Relaxed structures: La5Pb3Cl

In La5Pb3Cl, every Cl atom was replaced by C or Br. Each began in the structure of La5Pb3Cl, and the atoms and the lattice relaxed within its symmetry.

La5Pb3Cl (P63/mcm), relaxed in PBEsol:
{"group": "P6_3/mcm", "cell": {"a": 9.642, "c": 6.783}, "sites": [["Cl", "2b", 0, 0, 0], ["La", "4d", "1/3", "2/3", 0], ["La", "6g", 0, 0.258, 0.25], ["Pb", "6g", 0, 0.3868, 0.75]]}

La5Pb3C (P63/mcm), relaxed in PBEsol:
{"group": "P6_3/mcm", "cell": {"a": 9.53, "c": 6.793}, "sites": [["C", "2b", 0, 0, 0], ["La", "4d", "1/3", "2/3", 0], ["La", "6g", 0, 0.2113, 0.25], ["Pb", "6g", 0, 0.411, 0.75]]}

La5Pb3Br (P63/mcm), relaxed in r2SCAN:
{"group": "P6_3/mcm", "cell": {"a": 9.799, "c": 7.048}, "sites": [["Br", "2b", 0, 0, 0], ["La", "4d", "1/3", "2/3", 0], ["La", "6g", 0, 0.2667, 0.25], ["Pb", "6g", 0, 0.3847, 0.75]]}

La5Pb3Br (P63/mcm), held on the lattice of La5Pb3Cl, relaxed in PBEsol:
{"group": "P6_3/mcm", "cell": {"a": 9.644, "c": 6.776}, "sites": [["Br", "2b", 0, 0, 0], ["La", "4d", "1/3", "2/3", 0], ["La", "6g", 0, 0.266, 0.25], ["Pb", "6g", 0, 0.3847, 0.75]]}

La5Pb3Br (P63/mcm), held on the lattice of La5Pb3Cl, relaxed in r2SCAN:
{"group": "P6_3/mcm", "cell": {"a": 9.751, "c": 6.974}, "sites": [["Br", "2b", 0, 0, 0], ["La", "4d", "1/3", "2/3", 0], ["La", "6g", 0, 0.2671, 0.25], ["Pb", "6g", 0, 0.3843, 0.75]]}
